Relaxed structures: TaIrCoAl

Biaxial strain was applied to TaIrCoAl in the (110) plane. Positive strain is tensile. The atoms and the rest of the lattice relaxed, so that the only stress is the imposed one.

TaIrCoAl (R3m), spin-polarized, relaxed in r2SCAN+rVV10:
{"group": "R3m", "cell": {"a": 4.317, "c": 10.564}, "sites": [["Al", "3a", 0, 0, 0.5], ["Co", "3a", 0, 0, 0.7499], ["Ir", "3a", 0, 0, 0.2501], ["Ta", "3a", 0, 0, 0.9999]]}

TaIrCoAl (R3m), -1% biaxial strain in the (110) plane, spin-polarized, relaxed in r2SCAN:
{"group": "Cm", "cell": {"a": 7.459, "b": 4.284, "c": 4.359, "beta": 125.71}, "sites": [["Al", "2a", 0.4992, 0, 0.4992], ["Co", "2a", 0.2513, 0.5, 0.2514], ["Ir", "2a", 0.2493, 0, 0.7491], ["Ta", "2a", 0.0002, 0, 0.0004]]}

TaIrCoAl (R3m), -2% biaxial strain in the (110) plane, spin-polarized, relaxed in r2SCAN:
{"group": "Cm", "cell": {"a": 7.43, "b": 4.241, "c": 4.393, "beta": 126.2}, "sites": [["Al", "2a", 0.0016, 0.5, 0.5016], ["Co", "2a", 0.2475, 0, 0.7475], ["Ir", "2a", 0.2515, 0.5, 0.2517], ["Ta", "2a", 0.4994, 0.5, 0.9992]]}

TaIrCoAl (R3m), -2% biaxial strain in the (110) plane, spin-polarized, relaxed in PBEsol:
{"group": "Cm", "cell": {"a": 7.392, "b": 4.215, "c": 4.379, "beta": 126.28}, "sites": [["Al", "2a", 0.0021, 0.5, 0.5021], ["Co", "2a", 0.2471, 0, 0.7476], ["Ir", "2a", 0.2522, 0.5, 0.2522], ["Ta", "2a", 0.4986, 0.5, 0.9982]]}

TaIrCoAl (R3m), -3% biaxial strain in the (110) plane, spin-polarized, relaxed in r2SCAN:
{"group": "Cm", "cell": {"a": 7.402, "b": 4.198, "c": 4.429, "beta": 126.69}, "sites": [["Al", "2a", 0.0023, 0.5, 0.5024], ["Co", "2a", 0.2464, 0, 0.7462], ["Ir", "2a", 0.2524, 0.5, 0.2527], ["Ta", "2a", 0.4989, 0.5, 0.9987]]}

TaIrCoAl (R3m), -3% biaxial strain in the (110) plane, spin-polarized, relaxed in PBEsol:
{"group": "Cm", "cell": {"a": 7.369, "b": 4.172, "c": 4.422, "beta": 126.83}, "sites": [["Al", "2a", 0.4969, 0, 0.497], ["Co", "2a", 0.254, 0.5, 0.2534], ["Ir", "2a", 0.2467, 0, 0.7468], ["Ta", "2a", 0.0024, 0, 0.0028]]}

TaIrCoAl (R3m), -3% biaxial strain in the (110) plane, spin-polarized, relaxed in r2SCAN+rVV10:
{"group": "Cm", "cell": {"a": 7.383, "b": 4.187, "c": 4.417, "beta": 126.69}, "sites": [["Al", "2a", 0.4976, 0, 0.4975], ["Co", "2a", 0.2536, 0.5, 0.2538], ["Ir", "2a", 0.2476, 0, 0.7474], ["Ta", "2a", 0.0011, 0, 0.0013]]}

TaIrCoAl (R3m), -3% biaxial strain in the (110) plane, other dimensions held, spin-polarized, relaxed in r2SCAN:
{"group": "Cm", "cell": {"a": 7.341, "b": 4.198, "c": 4.325, "beta": 126.05}, "sites": [["Al", "2a", 0.0014, 0.5, 0.5015], ["Co", "2a", 0.2478, 0, 0.7477], ["Ir", "2a", 0.2514, 0.5, 0.2516], ["Ta", "2a", 0.4993, 0.5, 0.9992]]}

TaIrCoAl (R3m), -3% biaxial strain in the (110) plane, other dimensions held, spin-polarized, relaxed in PBEsol:
{"group": "Cm", "cell": {"a": 7.295, "b": 4.172, "c": 4.298, "beta": 126.05}, "sites": [["Al", "2a", 0.4982, 0, 0.4982], ["Co", "2a", 0.2524, 0.5, 0.252], ["Ir", "2a", 0.2482, 0, 0.7482], ["Ta", "2a", 0.0012, 0, 0.0016]]}
